Relaxed structures: Sc2In2AlN5

One point defect at a time was put into Sc2In2AlN5: Al-on-Sc antisite (site 2 of 2); In vacancy (site 2 of 2); H interstitial. The perfect cell has 40 atoms. Its lattice was held, and the atoms relaxed.

A neutral Al-on-Sc antisite (site 2 of 2) in Sc2In2AlN5 (R3m), 40-atom cell, relaxed in PBEsol:
{"group": "R3m", "cell": {"a": 6.346, "c": 38.398}, "sites": [["Al", "3a", 0, 0, 0.1995], ["Al", "3a", 0, 0, 0.3992], ["Al", "9b", 0.1671, 0.3341, 0.7324], ["In", "3a", 0, 0, 0.6011], ["In", "3a", 0, 0, 0.7981], ["In", "9b", 0.0013, 0.5007, 0.7983], ["In", "9b", 0.1674, 0.3348, 0.9342], ["N", "3a", 0, 0, 0.0938], ["N", "3a", 0, 0, 0.304], ["N", "3a", 0, 0, 0.5005], ["N", "3a", 0, 0, 0.7029], ["N", "3a", 0, 0, 0.8982], ["N", "9b", 0.0001, 0.5, 0.7029], ["N", "9b", 0.0009, 0.5005, 0.3033], ["N", "9b", 0.0122, 0.5061, 0.8976], ["N", "9b", 0.1673, 0.3345, 0.4277], ["N", "9b", 0.1725, 0.3451, 0.8345], ["Sc", "3a", 0, 0, 0.0026], ["Sc", "9b", 0.0004, 0.5002, 0.0029], ["Sc", "9b", 0.1667, 0.3334, 0.5329]]}

A neutral In vacancy (site 2 of 2) in Sc2In2AlN5 (R3m), 40-atom cell, spin-polarized, relaxed in PBEsol:
{"group": "R3m", "cell": {"a": 6.346, "c": 38.398}, "sites": [["Al", "3a", 0, 0, 0.3994], ["Al", "9b", 0.0168, 0.5084, 0.4017], ["In", "3a", 0, 0, 0.6009], ["In", "9b", 0.0005, 0.5003, 0.7975], ["In", "9b", 0.0016, 0.5008, 0.6012], ["N", "3a", 0, 0, 0.0934], ["N", "3a", 0, 0, 0.3039], ["N", "3a", 0, 0, 0.4998], ["N", "3a", 0, 0, 0.7033], ["N", "3a", 0, 0, 0.8984], ["N", "9b", 0.0141, 0.507, 0.0916], ["N", "9b", 0.1668, 0.3336, 0.6375], ["N", "9b", 0.1671, 0.3343, 0.0353], ["N", "9b", 0.1684, 0.3367, 0.2325], ["N", "9b", 0.1725, 0.3449, 0.8352], ["Sc", "3a", 0, 0, 0.0048], ["Sc", "3a", 0, 0, 0.2005], ["Sc", "9b", 0.0005, 0.5002, 0.0035], ["Sc", "9b", 0.1703, 0.3405, 0.53]]}

A neutral H interstitial in Sc2In2AlN5 (R3m), 40-atom cell, relaxed in PBEsol:
41
Lattice="-3.1729 5.4956 0 -3.1729 -5.4956 0 3.1729 -1.8319 12.7994" pbc="T T T"
Sc -4.704 -2.751 0.033
Sc -6.295 -0.029 0.048
Sc -3.143 -0.047 0.033
Sc -4.712 2.72 0.078
N -3.169 -1.834 1.351
N -4.709 0.907 1.38
N -1.507 0.87 1.367
N -3.14 3.624 1.38
Al -2.953 1.705 2.336
Al -3.134 -3.712 2.426
Al -1.526 -0.925 2.426
Al -4.737 -0.929 2.475
N -1.861 -2.589 3.51
N 0 0 3.593
N -3.232 0.079 3.596
N -1.684 2.76 3.596
H -0.992 -3.091 3.753
In -1.589 0.917 4.995
In -1.595 -4.671 5.11
In -3.168 -1.835 5.073
In 0.075 -1.779 5.11
N -3.153 -3.688 6.373
N -4.714 -0.942 6.427
N -1.556 -0.921 6.373
N -3.166 1.828 6.358
Sc -1.559 -2.764 7.652
Sc -3.136 -0.014 7.666
Sc 0.018 -0.01 7.683
Sc -1.556 2.723 7.666
N -1.551 -4.595 8.88
N -3.139 -1.851 8.88
N 0.031 -1.855 8.88
N -1.554 0.897 8.879
In 0.04 -3.687 10.256
In -1.55 -0.936 10.261
In 1.624 -0.937 10.259
In 0.036 1.81 10.261
N 0.043 -5.521 11.621
N -1.546 -2.771 11.618
N 1.63 -2.772 11.621
N 0.04 -0.023 11.62
